Relaxed structures: Cu2SiSe3

In Cu2SiSe3, one Se atom in 15 (next to 3 Cu and 1 Si) was replaced by Cl, As or Sb. All runs used one cell of 30 atoms, in which the atoms and the lattice relaxed.

Cu2SiSe3 (Imm2), relaxed in SOGGA (VASP):
{"group": "Imm2", "cell": {"a": 3.875, "b": 11.432, "c": 5.446}, "sites": [["Cu", "4d", 0, 0.1636, 0.0011], ["Se", "2a", 0, 0, 0.7306], ["Se", "4d", 0, 0.3321, 0.7448], ["Si", "2b", 0, 0.5, 0.9663]]}

Cl substituting for Se (next to 3 Cu and 1 Si) in Cu2SiSe3 (Imm2), 1 in 15, relaxed in r2SCAN (our DFT code):
30
Lattice="-5.9664 -5.784 2.7619 5.9704 -5.7848 -2.7551 7.9545 -0.006 5.5097" pbc="T T T"
Se 3.981 -5.799 -1.505
Cu 3.98 -3.866 -0.056
Cu 0.01 -7.678 0.026
Cu 3.986 -7.691 0.039
Cu 0.003 -3.903 0.03
Se -1.99 -7.68 1.337
Se 2.02 -3.91 1.308
Se 5.946 -3.913 1.301
Se 1.991 -7.691 1.353
Se 5.966 -7.715 1.392
Se -1.967 -3.88 1.382
Cu 1.601 -1.923 2.461
Cu 6.38 -1.927 2.451
Si -1.981 -5.799 2.608
Si 1.979 -5.787 2.587
Si 5.98 -5.782 2.595
Si 9.943 -5.665 2.695
Cu 5.958 -9.677 2.807
Cu 1.996 -9.634 2.786
Se 3.971 -5.798 3.949
Se 7.949 -5.785 4.004
Se -3.964 -5.741 3.998
Se 0.007 -5.742 3.989
Se 7.938 -9.663 4.131
Se 3.975 -9.626 4.13
Se 7.959 -1.924 4.162
Cl 3.967 -1.62 4.258
Cu 3.951 -7.641 5.542
Cu 3.978 -4.376 5.797
Si 1.985 -5.777 8.138

Cl substituting for Se (next to 3 Cu and 1 Si) in Cu2SiSe3 (Imm2), 1 in 15, relaxed in PBEsol (our DFT code):
30
Lattice="-5.9489 -5.7472 2.7305 5.9507 -5.7427 -2.7172 7.9302 -0.0077 5.4416" pbc="T T T"
Se 3.975 -5.771 -1.469
Cu 3.965 -3.852 -0.052
Cu 0.005 -7.623 0.032
Cu 3.972 -7.638 0.048
Cu 0.009 -3.887 0.024
Se -1.986 -7.654 1.309
Se 1.98 -7.664 1.321
Se 2.012 -3.864 1.278
Se 5.922 -3.857 1.275
Se -1.954 -3.834 1.345
Se 5.947 -7.682 1.358
Cu 1.673 -1.906 2.479
Cu 6.28 -1.901 2.48
Si -1.978 -5.757 2.575
Si 1.961 -5.752 2.558
Si 5.958 -5.742 2.564
Si 9.917 -5.623 2.65
Cu 1.984 -9.568 2.767
Cu 5.934 -9.606 2.782
Se 3.952 -5.76 3.908
Se 7.924 -5.758 3.966
Se -3.943 -5.699 3.978
Se -0.005 -5.702 3.964
Se 7.909 -9.582 4.074
Se 3.959 -9.522 4.069
Se 7.937 -1.936 4.095
Cl 3.961 -1.613 4.132
Cu 3.941 -7.568 5.486
Cu 3.965 -4.387 5.768
Si 1.99 -5.748 8.044

Cl substituting for Se (next to 3 Cu and 1 Si) in Cu2SiSe3 (Imm2), 1 in 15, relaxed in SOGGA (VASP):
30
Lattice="-5.9235 -5.7133 2.7433 5.9419 -5.7158 -2.7087 7.892 -0.0292 5.4124" pbc="T T T"
Se 3.938 -5.759 -1.48
Cu 3.902 -3.85 -0.071
Cu 0.004 -7.578 0.038
Cu 3.963 -7.598 0.058
Cu 0.015 -3.881 0.051
Se 5.88 -3.866 1.225
Se 5.95 -7.661 1.331
Se -1.975 -7.617 1.314
Se 1.974 -7.622 1.315
Se 1.999 -3.791 1.313
Se -1.947 -3.816 1.355
Cu 6.356 -1.925 2.383
Si 1.95 -5.707 2.537
Si 5.938 -5.731 2.531
Si -1.969 -5.728 2.585
Si 9.854 -5.594 2.616
Cu 1.868 -1.855 2.636
Cu 5.906 -9.558 2.781
Cu 1.981 -9.513 2.769
Se 3.939 -5.727 3.861
Se 7.882 -5.742 3.942
Se -3.913 -5.676 3.987
Se 0.012 -5.676 3.959
Se 7.882 -9.559 4.066
Se 3.944 -9.445 4.074
Se 7.898 -1.959 4.091
Cl 3.879 -1.607 4.073
Cu 3.907 -7.476 5.488
Cu 3.939 -4.581 5.862
Si 1.973 -5.733 8.043

Cl substituting for Se (next to 3 Cu and 1 Si) in Cu2SiSe3 (Imm2), 1 in 15, relaxed in HSE06 (our DFT code):
30
Lattice="-5.9376 -5.8229 2.8074 5.9416 -5.8255 -2.8043 7.9168 -0.0042 5.6058" pbc="T T T"
Se 3.96 -5.829 -1.555
Cu 3.964 -3.889 -0.057
Cu 0.013 -7.727 0.018
Cu 3.974 -7.74 0.044
Cu -0.009 -3.933 0.029
Se 2.008 -3.96 1.346
Se 5.926 -3.965 1.342
Se -1.98 -7.708 1.383
Se 1.982 -7.724 1.4
Se 5.957 -7.749 1.436
Se -1.964 -3.927 1.435
Cu 1.582 -1.94 2.488
Cu 6.358 -1.944 2.487
Si -1.969 -5.838 2.644
Si 1.972 -5.826 2.617
Si 5.96 -5.823 2.624
Si 9.896 -5.682 2.739
Cu 1.996 -9.712 2.817
Cu 5.931 -9.75 2.843
Se -3.954 -5.784 4.023
Se 0.015 -5.785 4.021
Se 3.958 -5.845 3.975
Se 7.909 -5.814 4.043
Se 3.958 -9.694 4.229
Se 7.901 -9.75 4.22
Se 7.901 -1.911 4.262
Cl 3.95 -1.587 4.372
Cu 3.922 -7.679 5.649
Cu 3.96 -4.46 5.888
Si 1.964 -5.809 8.265

As substituting for Se (next to 3 Cu and 1 Si) in Cu2SiSe3 (Imm2), 1 in 15, relaxed in r2SCAN (our DFT code):
30
Lattice="-5.7712 -5.7876 2.7893 5.7716 -5.7867 -2.7863 7.6941 -0.0017 5.5733" pbc="T T T"
Se 3.845 -5.774 -1.508
Cu 3.861 -7.682 -0.01
Cu 3.861 -3.88 -0.004
Se -1.923 -7.698 1.398
Se 1.923 -7.699 1.379
Se 5.785 -7.705 1.388
Se -1.935 -3.874 1.404
Se 1.919 -3.875 1.371
Se 5.79 -3.882 1.382
Si 9.615 -5.856 2.52
Si -1.918 -5.788 2.612
Si 1.93 -5.784 2.591
Si 5.781 -5.787 2.609
Cu 1.952 -9.664 2.772
Cu 5.75 -9.656 2.789
Cu 1.953 -1.92 2.792
Cu 5.75 -1.922 2.792
Se -3.851 -5.796 4.069
Se 0.021 -5.793 4.073
Se 3.844 -5.794 4.061
Se 7.679 -5.772 4.059
As 3.851 -2.001 4.13
Se 7.693 -9.66 4.173
Se 3.847 -9.645 4.206
Se 7.679 -1.905 4.187
Cu 7.685 -7.684 5.55
Cu 3.835 -7.689 5.591
Cu 7.676 -3.873 5.565
Cu 3.846 -3.814 5.57
Si 1.901 -5.771 8.191

As substituting for Se (next to 3 Cu and 1 Si) in Cu2SiSe3 (Imm2), 1 in 15, relaxed in PBEsol (our DFT code):
30
Lattice="-5.767 -5.7505 2.754 5.7676 -5.7508 -2.7532 7.6883 -0.0008 5.5042" pbc="T T T"
Se 3.834 -5.736 -1.473
Cu 3.854 -7.629 -0.007
Cu 3.858 -3.855 -0.001
Se 1.921 -7.67 1.348
Se 1.918 -3.827 1.337
Se 5.786 -3.835 1.347
Se -1.918 -7.668 1.364
Se 5.777 -7.679 1.354
Se -1.936 -3.823 1.369
Si 9.608 -5.825 2.487
Si 5.779 -5.751 2.577
Si -1.916 -5.748 2.585
Si 1.927 -5.745 2.564
Cu 1.952 -9.602 2.741
Cu 5.748 -9.597 2.759
Cu 1.937 -1.902 2.751
Cu 5.757 -1.906 2.755
Se -3.849 -5.755 4.04
Se 0.021 -5.754 4.049
Se 3.844 -5.76 4.032
Se 7.68 -5.733 4.025
Se 3.845 -9.564 4.141
Se 7.69 -9.57 4.101
As 3.846 -2.014 4.057
Se 7.676 -1.911 4.123
Cu 3.835 -7.637 5.528
Cu 7.682 -7.629 5.485
Cu 3.843 -3.824 5.497
Cu 7.668 -3.85 5.503
Si 1.898 -5.728 8.093

As substituting for Se (next to 3 Cu and 1 Si) in Cu2SiSe3 (Imm2), 1 in 15, relaxed in SOGGA (VASP):
30
Lattice="-5.7391 -5.7322 2.7482 5.7397 -5.7321 -2.7467 7.6514 -0.0011 5.4924" pbc="T T T"
Se 3.812 -5.715 -1.471
Cu 3.837 -7.595 -0.008
Cu 3.839 -3.848 0.003
Se 1.913 -7.65 1.347
Se 1.908 -3.808 1.337
Se 5.761 -3.818 1.346
Se 5.748 -7.66 1.356
Se -1.906 -7.649 1.364
Se -1.929 -3.805 1.369
Si 9.56 -5.809 2.479
Si -1.906 -5.729 2.577
Si 1.918 -5.726 2.555
Si 5.752 -5.733 2.57
Cu 1.946 -9.579 2.735
Cu 1.925 -1.886 2.744
Cu 5.733 -1.892 2.744
Cu 5.717 -9.574 2.756
Se -3.832 -5.736 4.028
Se 0.021 -5.734 4.038
Se 3.825 -5.746 4.021
Se 7.646 -5.714 4.016
As 3.829 -2.018 4.047
Se 3.825 -9.528 4.139
Se 7.653 -9.534 4.093
Se 7.637 -1.909 4.119
Cu 3.816 -7.605 5.523
Cu 7.647 -7.6 5.473
Cu 3.825 -3.828 5.482
Cu 7.63 -3.844 5.493
Si 1.887 -5.709 8.073

As substituting for Se (next to 3 Cu and 1 Si) in Cu2SiSe3 (Imm2), 1 in 15, relaxed in HSE06 (our DFT code):
30
Lattice="-5.7236 -5.8198 2.8387 5.7255 -5.82 -2.8351 7.6319 -0.003 5.6719" pbc="T T T"
Se 3.816 -5.81 -1.56
Cu 3.852 -7.721 -0.004
Cu 3.832 -3.908 -0.016
Se -1.917 -7.724 1.443
Se 1.917 -7.725 1.428
Se 5.773 -7.73 1.441
Se 1.906 -3.919 1.421
Se 5.743 -3.928 1.431
Se -1.91 -3.915 1.46
Si 9.537 -5.875 2.574
Si -1.905 -5.824 2.643
Si 1.919 -5.821 2.624
Si 5.738 -5.82 2.647
Cu 1.941 -9.728 2.814
Cu 5.698 -9.72 2.832
Cu 1.961 -1.922 2.815
Cu 5.678 -1.923 2.815
Se -3.821 -5.828 4.099
Se 0.015 -5.823 4.101
Se 3.816 -5.826 4.095
Se 7.622 -5.806 4.105
Se 3.815 -9.717 4.311
Se 7.626 -9.74 4.276
As 3.82 -2.002 4.251
Se 7.584 -1.898 4.283
Cu 7.623 -7.725 5.646
Cu 3.784 -7.724 5.686
Cu 7.617 -3.901 5.653
Cu 3.819 -3.834 5.689
Si 1.88 -5.808 8.326

Sb substituting for Se (next to 3 Cu and 1 Si) in Cu2SiSe3 (Imm2), 1 in 15, relaxed in r2SCAN (our DFT code):
30
Lattice="-5.8139 -5.8255 2.7908 5.8156 -5.8314 -2.7996 7.7517 0.003 5.5874" pbc="T T T"
Se 3.872 -5.794 -1.49
Cu 3.871 -7.725 -0.012
Cu 3.908 -3.887 -0.002
Se 1.926 -3.936 1.321
Se 5.863 -3.942 1.348
Se 1.929 -7.751 1.378
Se 5.803 -7.765 1.392
Se -1.918 -7.733 1.408
Se -1.959 -3.905 1.438
Si -1.922 -5.829 2.635
Si 1.948 -5.827 2.579
Si 5.83 -5.833 2.604
Si 9.682 -5.8 2.581
Cu 1.817 -1.955 2.677
Cu 5.951 -1.948 2.687
Cu 2.008 -9.732 2.761
Cu 5.784 -9.724 2.802
Se 3.879 -5.868 4.042
Se -3.893 -5.819 4.067
Se 0.055 -5.812 4.077
Se 7.711 -5.787 4.084
Sb 3.88 -2.07 4.074
Se 3.881 -9.654 4.235
Se 7.737 -9.719 4.183
Se 7.754 -1.896 4.231
Cu 3.875 -7.711 5.646
Cu 7.747 -7.723 5.554
Cu 3.872 -3.987 5.646
Cu 7.694 -3.889 5.589
Si 1.9 -5.779 8.222

Sb substituting for Se (next to 3 Cu and 1 Si) in Cu2SiSe3 (Imm2), 1 in 15, relaxed in PBEsol (our DFT code):
30
Lattice="-5.8229 -5.7822 2.7477 5.825 -5.7912 -2.7619 7.7638 0.0054 5.5065" pbc="T T T"
Se 3.867 -5.753 -1.457
Cu 3.87 -7.665 -0.011
Cu 3.912 -3.858 -0.002
Se 1.931 -7.714 1.34
Se 5.804 -7.733 1.349
Se 1.931 -3.884 1.279
Se 5.871 -3.891 1.304
Se -1.915 -7.693 1.364
Se -1.965 -3.848 1.397
Si 9.696 -5.763 2.545
Si -1.924 -5.783 2.607
Si 1.949 -5.782 2.551
Si 5.845 -5.792 2.566
Cu 1.807 -1.939 2.635
Cu 5.971 -1.937 2.648
Cu 2.012 -9.662 2.725
Cu 5.796 -9.656 2.766
Se -3.9 -5.773 4.026
Se 0.054 -5.767 4.043
Se 3.89 -5.829 3.998
Se 7.733 -5.74 4.038
Sb 3.884 -2.077 3.993
Se 7.753 -9.615 4.095
Se 3.888 -9.564 4.153
Se 7.771 -1.9 4.155
Cu 7.764 -7.659 5.476
Cu 7.705 -3.858 5.518
Cu 3.887 -7.65 5.57
Cu 3.878 -3.997 5.566
Si 1.9 -5.727 8.106

Sb substituting for Se (next to 3 Cu and 1 Si) in Cu2SiSe3 (Imm2), 1 in 15, relaxed in SOGGA (VASP):
30
Lattice="-5.7956 -5.7634 2.7408 5.7981 -5.7731 -2.7556 7.7276 0.0054 5.493" pbc="T T T"
Se 3.847 -5.731 -1.455
Cu 3.853 -7.629 -0.01
Cu 3.896 -3.847 0
Se 1.921 -7.694 1.338
Se 5.777 -7.716 1.349
Se 1.922 -3.87 1.273
Se 5.849 -3.877 1.298
Se -1.902 -7.67 1.362
Se -1.96 -3.828 1.399
Si 1.938 -5.763 2.54
Si 9.65 -5.748 2.533
Si -1.915 -5.763 2.6
Si 5.82 -5.775 2.555
Cu 1.793 -1.931 2.624
Cu 5.949 -1.927 2.638
Cu 2.012 -9.636 2.717
Cu 5.764 -9.632 2.763
Se -3.881 -5.754 4.015
Se 3.872 -5.816 3.981
Se 0.053 -5.746 4.033
Se 7.698 -5.72 4.025
Sb 3.866 -2.085 3.979
Se 7.717 -9.578 4.083
Se 3.87 -9.524 4.153
Se 7.732 -1.896 4.153
Cu 7.731 -7.628 5.459
Cu 7.662 -3.853 5.508
Cu 3.866 -7.612 5.565
Cu 3.861 -4.003 5.55
Si 1.89 -5.704 8.085

Sb substituting for Se (next to 3 Cu and 1 Si) in Cu2SiSe3 (Imm2), 1 in 15, relaxed in HSE06 (our DFT code):
30
Lattice="-5.7502 -5.861 2.8457 5.7531 -5.867 -2.8521 7.6682 0.001 5.6962" pbc="T T T"
Se 3.836 -5.828 -1.54
Cu 3.857 -7.764 -0.003
Cu 3.867 -3.912 -0.014
Se 1.918 -7.782 1.432
Se 1.908 -3.983 1.377
Se 5.798 -3.992 1.404
Se -1.91 -7.76 1.457
Se 5.784 -7.794 1.454
Se -1.93 -3.947 1.502
Si 1.929 -5.866 2.615
Si 5.772 -5.869 2.648
Si 9.58 -5.833 2.632
Si -1.905 -5.866 2.667
Cu 1.816 -1.955 2.699
Cu 5.872 -1.947 2.702
Cu 1.996 -9.8 2.814
Cu 5.713 -9.793 2.856
Se -3.847 -5.852 4.11
Se 3.837 -5.904 4.084
Se 0.044 -5.843 4.113
Se 7.635 -5.824 4.138
Sb 3.842 -2.08 4.195
Se 7.65 -9.807 4.297
Se 7.626 -1.89 4.343
Se 3.838 -9.729 4.359
Cu 7.665 -7.77 5.659
Cu 7.609 -3.925 5.688
Cu 3.803 -7.749 5.755
Cu 3.835 -4.015 5.763
Si 1.876 -5.819 8.372
